Relaxed structures: Ba3CaGe2O8

In Ba3CaGe2O8, one O atom in 16 (2-fold site) was replaced by H, Cl or Se. All runs used one cell of 28 atoms, in which the atoms and the lattice relaxed.

Ba3CaGe2O8 (P-3m1), relaxed in PBEsol (VASP) (doubtful: two programs disagree under PBEsol):
{"group": "P-3m1", "cell": {"a": 5.862, "c": 7.441}, "sites": [["Ba", "1a", 0, 0, 0], ["Ba", "2d", "1/3", "2/3", 0.6573], ["Ca", "1b", 0, 0, 0.5], ["Ge", "2d", "1/3", "2/3", 0.2113], ["O", "2d", "1/3", "2/3", 0.979], ["O", "6i", 0.1731, 0.3463, 0.3069]]}

Ba3CaGe2O8 (P-3m1), relaxed in SOGGA11 (VASP):
{"group": "P-3m1", "cell": {"a": 6.13, "c": 7.589}, "sites": [["Ba", "1a", 0, 0, 0], ["Ba", "2d", "1/3", "2/3", 0.323], ["Ca", "1b", 0, 0, 0.5], ["Ge", "2d", "1/3", "2/3", 0.7806], ["O", "2d", "1/3", "2/3", 0.0089], ["O", "6i", 0.1771, 0.3541, 0.6939]]}

H substituting for O (2-fold site) in Ba3CaGe2O8 (P-3m1), 1 in 16, spin-polarized, relaxed in HSE06 (VASP):
28
Lattice="5.9067 0 0 -2.9533 5.1153 0 0 0 15.126" pbc="T T T"
H 0 3.41 0.371
Ge 2.953 1.705 1.645
O 1.549 0.894 2.342
O 4.358 0.894 2.342
O 2.953 3.327 2.342
Ba 0 3.41 2.783
Ca 0 0 3.787
Ba 2.953 1.705 5.037
O 0 1.798 5.238
O -1.396 4.216 5.238
O 1.396 4.216 5.238
Ge 0 3.41 5.971
O 2.953 1.705 7.424
Ba 0 0 7.599
O 0 3.41 7.68
Ge 2.953 1.705 9.145
O 1.547 0.893 9.827
O 4.36 0.893 9.827
O 2.953 3.329 9.827
Ba 0 3.41 10.132
Ca 0 0 11.287
Ba 2.953 1.705 12.553
O 0 1.779 12.706
O -1.413 4.226 12.706
O 1.413 4.226 12.706
Ge 0 3.41 13.487
Ba 0 0 15.049
O 2.953 1.705 15.042

H substituting for O (2-fold site) in Ba3CaGe2O8 (P-3m1), 1 in 16, spin-polarized, relaxed in PBEsol (VASP):
28
Lattice="5.862 0 0 -2.931 5.0767 0 0 0 15.0263" pbc="T T T"
H 0 3.384 0.364
Ge 2.931 1.692 1.612
O 1.521 0.878 2.321
O 4.341 0.878 2.321
O 2.931 3.32 2.321
Ba 0 3.384 2.781
Ca 0 0 3.761
Ba 2.931 1.692 4.966
O 0 1.766 5.205
O -1.402 4.194 5.205
O 1.402 4.194 5.205
Ge 0 3.384 5.953
O 2.931 1.692 7.338
Ba 0 0 7.546
O 0 3.384 7.673
Ge 2.931 1.692 9.071
O 1.52 0.878 9.768
O 4.342 0.878 9.768
O 2.931 3.321 9.768
Ba 0 3.384 10.106
Ca 0 0 11.218
Ba 2.931 1.692 12.435
O 0 1.746 12.637
O -1.419 4.204 12.637
O 1.419 4.204 12.637
Ge 0 3.384 13.438
Ba 0 0 14.929
O 2.931 1.692 14.897

H substituting for O (2-fold site) in Ba3CaGe2O8 (P-3m1), 1 in 16, spin-polarized, relaxed in r2SCAN (VASP):
28
Lattice="5.8984 0 0 -2.9492 5.1081 0 0 0 15.1557" pbc="T T T"
H 0 3.405 0.391
Ge 2.949 1.703 1.639
O 1.54 0.889 2.345
O 4.358 0.889 2.345
O 2.949 3.33 2.345
Ba 0 3.405 2.793
Ca 0 0 3.794
Ba 2.949 1.703 5.027
O 0 1.788 5.249
O -1.401 4.214 5.249
O 1.401 4.214 5.249
Ge 0 3.405 5.992
O 2.949 1.703 7.427
Ba 0 0 7.608
O 0 3.405 7.709
Ge 2.949 1.703 9.158
O 1.54 0.889 9.852
O 4.359 0.889 9.852
O 2.949 3.33 9.852
Ba 0 3.405 10.175
Ca 0 0 11.309
Ba 2.949 1.703 12.552
O 0 1.772 12.73
O -1.415 4.222 12.73
O 1.415 4.222 12.73
Ge 0 3.405 13.53
Ba 0 0 15.068
O 2.949 1.703 15.057

Cl substituting for O (2-fold site) in Ba3CaGe2O8 (P-3m1), 1 in 16, spin-polarized, relaxed in HSE06 (VASP):
28
Lattice="5.8999 0 0 -2.9499 5.1094 0 0 0 16.17" pbc="T T T"
O 2.95 1.703 0.253
Cl 0 3.406 0.498
Ba 0 0 0.645
Ge 2.95 1.703 1.99
O 1.544 0.891 2.723
O 4.356 0.891 2.723
O 2.95 3.327 2.723
Ba 0 3.406 3.305
Ca 0 0 4.264
Ba 2.95 1.703 5.55
O 0 1.807 5.655
O -1.385 4.206 5.655
O 1.385 4.206 5.655
Ge 0 3.406 6.426
O 2.95 1.703 7.908
O 0 3.406 8.123
Ba 0 0 8.164
Ge 2.95 1.703 9.649
O 1.525 0.88 10.263
O 4.375 0.88 10.263
O 2.95 3.349 10.263
Ba 0 3.406 10.598
Ca 0 0 11.804
O 0 1.787 13.167
O -1.403 4.216 13.167
O 1.403 4.216 13.167
Ba 2.95 1.703 13.67
Ge 0 3.406 13.856

Cl substituting for O (2-fold site) in Ba3CaGe2O8 (P-3m1), 1 in 16, spin-polarized, relaxed in PBEsol (VASP):
28
Lattice="5.854 0 0 -2.927 5.0697 0 0 0 15.9894" pbc="T T T"
O 2.927 1.69 0.169
Cl 0 3.38 0.501
Ba 0 0 0.577
Ge 2.927 1.69 1.92
O 1.515 0.875 2.666
O 4.339 0.875 2.666
O 2.927 3.32 2.666
Ba 0 3.38 3.28
Ca 0 0 4.195
Ba 2.927 1.69 5.443
O 0 1.775 5.592
O -1.39 4.182 5.592
O 1.39 4.182 5.592
Ge 0 3.38 6.381
O 2.927 1.69 7.787
Ba 0 0 8.066
O 0 3.38 8.088
Ge 2.927 1.69 9.542
O 1.497 0.864 10.171
O 4.357 0.864 10.171
O 2.927 3.341 10.171
Ba 0 3.38 10.541
Ca 0 0 11.694
O 0 1.757 13.052
O -1.405 4.191 13.052
O 1.405 4.191 13.052
Ba 2.927 1.69 13.469
Ge 0 3.38 13.774

Cl substituting for O (2-fold site) in Ba3CaGe2O8 (P-3m1), 1 in 16, spin-polarized, relaxed in r2SCAN (VASP):
28
Lattice="5.8938 0 0 -2.9469 5.1042 0 0 0 16.1223" pbc="T T T"
O 2.947 1.701 0.209
Cl 0 3.403 0.5
Ba 0 0 0.567
Ge 2.947 1.701 1.957
O 1.537 0.887 2.7
O 4.357 0.887 2.7
O 2.947 3.33 2.7
Ba 0 3.403 3.299
Ca 0 0 4.227
Ba 2.947 1.701 5.504
O 0 1.796 5.644
O -1.392 4.206 5.644
O 1.392 4.206 5.644
Ge 0 3.403 6.421
O 2.947 1.701 7.882
Ba 0 0 8.121
O 0 3.403 8.127
Ge 2.947 1.701 9.632
O 1.52 0.878 10.263
O 4.373 0.878 10.263
O 2.947 3.349 10.263
Ba 0 3.403 10.607
Ca 0 0 11.782
O 0 1.779 13.15
O -1.406 4.215 13.15
O 1.406 4.215 13.15
Ba 2.947 1.701 13.562
Ge 0 3.403 13.86

Cl substituting for O (2-fold site) in Ba3CaGe2O8 (P-3m1), 1 in 16, spin-polarized, relaxed in SOGGA11 (VASP):
28
Lattice="6.1793 0 0 -3.0896 5.3514 0 0 0 16.915" pbc="T T T"
O 3.09 1.784 0.376
Cl 0 3.568 0.495
Ba 0 0 0.998
Ge 3.09 1.784 2.135
O 1.643 0.948 2.808
O 4.537 0.948 2.808
O 3.09 3.455 2.808
Ba 0 3.568 3.409
Ca 0 0 4.571
O 0 1.947 5.796
O -1.404 4.378 5.796
O 1.404 4.378 5.796
Ba 3.09 1.784 6.049
Ge 0 3.568 6.566
O 3.09 1.784 8.317
O 0 3.568 8.284
Ba 0 0 8.822
Ge 3.09 1.784 10.071
O 1.624 0.937 10.631
O 4.556 0.937 10.631
O 3.09 3.477 10.631
Ba 0 3.568 10.862
Ca 0 0 12.515
O 0 1.907 13.699
O -1.438 4.398 13.699
O 1.438 4.398 13.699
Ge 0 3.568 14.312
Ba 3.09 1.784 14.854

Se substituting for O (2-fold site) in Ba3CaGe2O8 (P-3m1), 1 in 16, relaxed in HSE06 (VASP):
28
Lattice="5.9244 0 0 -2.9622 5.1307 0 0 0 15.6957" pbc="T T T"
O 2.962 1.71 0.117
Se 0 3.42 0.158
Ba 0 0 0.386
Ge 2.962 1.71 1.847
O 1.56 0.901 2.586
O 4.364 0.901 2.586
O 2.962 3.329 2.586
Ba 0 3.42 3.085
Ca 0 0 4.053
Ba 2.962 1.71 5.314
O 0 1.815 5.467
O -1.39 4.223 5.467
O 1.39 4.223 5.467
Ge 0 3.42 6.217
O 2.962 1.71 7.703
Ba 0 0 7.91
O 0 3.42 7.919
Ge 2.962 1.71 9.438
O 1.539 0.888 10.071
O 4.386 0.888 10.071
O 2.962 3.354 10.071
Ba 0 3.42 10.345
Ca 0 0 11.576
O 0 1.797 12.962
O -1.406 4.232 12.962
O 1.406 4.232 12.962
Ba 2.962 1.71 13.28
Ge 0 3.42 13.588

Se substituting for O (2-fold site) in Ba3CaGe2O8 (P-3m1), 1 in 16, relaxed in PBEsol (VASP):
28
Lattice="5.8761 0 0 -2.938 5.0888 0 0 0 15.5757" pbc="T T T"
O 2.938 1.696 0.051
Se 0 3.393 0.211
Ba 0 0 0.345
Ge 2.938 1.696 1.795
O 1.533 0.885 2.555
O 4.343 0.885 2.555
O 2.938 3.319 2.555
Ba 0 3.393 3.088
Ca 0 0 4.008
Ba 2.938 1.696 5.23
O 0 1.78 5.433
O -1.396 4.199 5.433
O 1.396 4.199 5.433
Ge 0 3.393 6.197
O 2.938 1.696 7.609
Ba 0 0 7.836
O 0 3.393 7.909
Ge 2.938 1.696 9.356
O 1.512 0.873 10.007
O 4.364 0.873 10.007
O 2.938 3.343 10.007
Ba 0 3.393 10.312
Ca 0 0 11.491
O 0 1.763 12.879
O -1.411 4.207 12.879
O 1.411 4.207 12.879
Ba 2.938 1.696 13.112
Ge 0 3.393 13.525

Se substituting for O (2-fold site) in Ba3CaGe2O8 (P-3m1), 1 in 16, relaxed in r2SCAN (VASP):
28
Lattice="5.9207 0 0 -2.9604 5.1275 0 0 0 15.6761" pbc="T T T"
O 2.96 1.709 0.081
Se 0 3.418 0.179
Ba 0 0 0.316
Ge 2.96 1.709 1.821
O 1.556 0.898 2.575
O 4.365 0.898 2.575
O 2.96 3.331 2.575
Ba 0 3.418 3.089
Ca 0 0 4.028
Ba 2.96 1.709 5.28
O 0 1.804 5.468
O -1.398 4.225 5.468
O 1.398 4.225 5.468
Ge 0 3.418 6.222
O 2.96 1.709 7.691
Ba 0 0 7.881
O 0 3.418 7.932
Ge 2.96 1.709 9.434
O 1.536 0.887 10.086
O 4.385 0.887 10.086
O 2.96 3.354 10.086
Ba 0 3.418 10.365
Ca 0 0 11.567
O 0 1.789 12.961
O -1.411 4.233 12.961
O 1.411 4.233 12.961
Ba 2.96 1.709 13.194
Ge 0 3.418 13.602

Se substituting for O (2-fold site) in Ba3CaGe2O8 (P-3m1), 1 in 16, relaxed in SOGGA11 (VASP):
28
Lattice="6.1405 0 0 -3.0703 5.3179 0 0 0 16.458" pbc="T T T"
Se 0 3.545 0.013
O 3.07 1.773 0.345
Ba 0 0 0.715
Ge 3.07 1.773 2.085
O 1.625 0.938 2.736
O 4.516 0.938 2.736
O 3.07 3.442 2.736
Ba 0 3.545 3.162
Ca 0 0 4.335
O 0 1.924 5.624
O -1.404 4.356 5.624
O 1.404 4.356 5.624
Ba 3.07 1.773 5.784
Ge 0 3.545 6.362
O 3.07 1.773 8.117
O 0 3.545 8.091
Ba 0 0 8.541
Ge 3.07 1.773 9.866
O 1.605 0.926 10.435
O 4.536 0.926 10.435
O 3.07 3.465 10.435
Ba 0 3.545 10.535
Ca 0 0 12.251
O 0 1.888 13.535
O -1.435 4.374 13.535
O 1.435 4.374 13.535
Ge 0 3.545 14.075
Ba 3.07 1.773 14.458
